K2SnI6 (P4/mnc)

K2SnI6 was derived from K2SnBr6 (P4/mnc) by replacing Br by I.

VASP relaxed the cell in PBE, with PBE PAW potentials (K_sv, Sn_d, I), a 450 eV cutoff, Gaussian smearing of 0.02 eV. That geometry also served for the hybrid HSE06@PBE (GPAW). A copy was also relaxed with the machine-learned potential MACE-MPA-0.

Computing times, on virtual CPUs of a shared server
Method | k-points | One run
PBE (VASP) | 3×3×2 | not given
HSE06@PBE (GPAW) | 2×2×1 | 3.1 min on 6 CPUs
MACE-MPA-0 | n/a | under 1 s on 1 CPU
One run is the wall time to compute the 18-atom cell from scratch, at fixed geometry with those k-points, plus any analysis of its bands, orbitals and charges, which differs between methods.

A machine-learned potential finds that this structure, once disturbed, distorts and gains at least 13 meV per atom. Spin-orbit coupling is left out of the properties listed below, though the crystal holds I. The formation energy's elemental references include the I2 molecule.

Method | Band gap (eV) | Formation energy (eV/atom) | Volume per atom (Å³) | Harmonic-mean electron mass (m_e)
PBE | 0.66 | −0.970 | 44.04 | 0.348
HSE06@PBE | 1.30 | n/a | n/a | n/a
MACE-MPA-0 | n/a | −1.011 | 44.62 | n/a

In PBE the gap is direct; the valence edge is mainly I p; the conduction edge is mainly I p and Sn s. Local-orbital revPBE in the program GPAW disagrees on the harmonic-mean electron mass, giving 0.569 m_e.

At 0 K, MACE-MPA-0 finds a vibration that is very soft or unstable.

The crystal is tetragonal (P4/mnc). Its primitive cell in extended XYZ format, in Å:
18
Lattice="-7.9877 0 0 0 -7.9877 0 0 0 12.4242" pbc="T T T"
K 0 -3.994 9.318
K -3.994 0 9.318
K 0 -3.994 3.106
K -3.994 0 3.106
I 0 0 2.932
I -3.994 -3.994 3.28
I 0 0 9.492
I -3.994 -3.994 9.144
I -1.538 -5.522 0
I -6.46 -2.456 6.212
I -6.45 -2.466 0
I -1.528 -5.531 6.212
I -2.456 -1.528 6.212
I -5.531 -6.46 6.212
I -2.466 -1.538 0
I -5.522 -6.45 0
Sn 0 0 0
Sn -3.994 -3.994 6.212